Pb5BeS3Se3 (P3m1)

This crystal was modelled from Hg5ZnS3Se3 (P3m1; itself made from HgS by substitution) by replacing Zn by Be, then replacing Hg by Pb.

Method
Structure relaxed by r2SCAN in the program VASP. Also run on that structure: the hybrid HSE06 (VASP). Relaxed separately: PBEsol (VASP).

Computing times, on virtual CPUs of a shared Intel Xeon server
Method | k-points | One run
r2SCAN (VASP) | 8×8×2 | not given
r2SCAN (GPAW) | 8×8×2 | 19 min on 8 CPUs
PBEsol (VASP) | 8×8×2 | not given
MS1 (VASP) | 8×8×2 | not given
SCAN (VASP) | 8×8×2 | not given
PBE0 (VASP) | 4×4×1 | not given
HSE06 (VASP) | 4×4×1 | not given
One run is the wall time to compute the 12-atom cell from scratch, at fixed geometry with those k-points, plus any analysis of its bands, orbitals and charges, which differs between methods.

The cell's proportions changed by 38% as it relaxed. A machine-learned potential finds that this structure, once disturbed, distorts and gains at least 91 meV per atom. Spin-orbit coupling is left out of the properties listed below, though the crystal holds Pb. The formation energy's elemental references include the S8 molecule.

Structure
The crystal is trigonal (P3m1). Its primitive cell in extended XYZ format, in Å:
12
Lattice="3.9572 0 0 -1.9786 3.427 0 0 0 28.2341" pbc="T T T"
S 1.979 1.142 8.31
S 1.979 1.142 26.352
S 0 2.285 21.406
Be 0 2.285 19.162
Se 0 2.285 3.163
Se 1.979 1.142 18.65
Se 0 2.285 13.347
Pb 1.979 1.142 4.783
Pb 0 2.285 27.808
Pb 1.979 1.142 14.969
Pb 0 2.285 9.765
Pb 1.979 1.142 22.865

Properties
Property | r2SCAN | HSE06 | PBEsol
Band gap (eV) | 0.88 | 1.20 | 0.50
Formation energy (eV/atom) | −0.509 | n/a | −0.357
Volume per atom (Å³) | 31.91 | n/a | 30.52
Harmonic-mean electron mass (m_e) | 0.571 | n/a | 0.455

In r2SCAN the gap is indirect; the valence edge is mainly Se p and S p; the conduction edge is mainly Pb p and S p. PBE0 typically makes a semiconductor's gap 0.5 eV too wide. The hybrid PBE0 in the program VASP disagrees on the band gap, giving 1.89 eV.

Stability
At 0 K, the machine-learned potential PET-MAD-S 1.6 finds a vibration that is very soft or unstable.